Relaxed structures: Li2Co3NbO8

In Li2Co3NbO8, one Co atom in 6 was replaced by Mg or Cd. All runs used one cell of 28 atoms, in which the atoms and the lattice relaxed.

Mg substituting for Co in Li2Co3NbO8 (R-3m), 1 in 6, spin-polarized, relaxed in PBE (VASP):
{"group": "C2/m", "cell": {"a": 10.21, "b": 5.806, "c": 10.0, "beta": 108.22}, "sites": [["Co", "2b", 0, 0.5, 0], ["Co", "4e", 0.25, 0.25, 0], ["Co", "4f", 0.25, 0.25, 0.5], ["Li", "4i", 0.0594, 0, 0.1834], ["Li", "4i", 0.0694, 0.5, 0.6893], ["Mg", "2c", 0, 0, 0.5], ["Nb", "4i", 0.2442, 0.5, 0.2547], ["O", "4i", 0.1354, 0.5, 0.9003], ["O", "4i", 0.1362, 0.5, 0.391], ["O", "4i", 0.1431, 0, 0.3972], ["O", "4i", 0.1476, 0, 0.886], ["O", "8j", 0.1244, 0.2732, 0.1107], ["O", "8j", 0.1398, 0.2342, 0.6279]]}

Cd substituting for Co in Li2Co3NbO8 (R-3m), 1 in 6, spin-polarized, relaxed in PBE (VASP):
{"group": "C2/m", "cell": {"a": 10.515, "b": 5.825, "c": 10.043, "beta": 107.12}, "sites": [["Cd", "2c", 0, 0, 0.5], ["Co", "2b", 0, 0.5, 0], ["Co", "4e", 0.25, 0.25, 0], ["Co", "4f", 0.25, 0.25, 0.5], ["Li", "4i", 0.0573, 0, 0.1764], ["Li", "4i", 0.0719, 0.5, 0.6952], ["Nb", "4i", 0.2403, 0.5, 0.2475], ["O", "4i", 0.138, 0.5, 0.9028], ["O", "4i", 0.1388, 0.5, 0.3918], ["O", "4i", 0.1494, 0, 0.8871], ["O", "4i", 0.1527, 0, 0.3979], ["O", "8j", 0.1208, 0.2755, 0.1079], ["O", "8j", 0.1573, 0.2461, 0.6416]]}
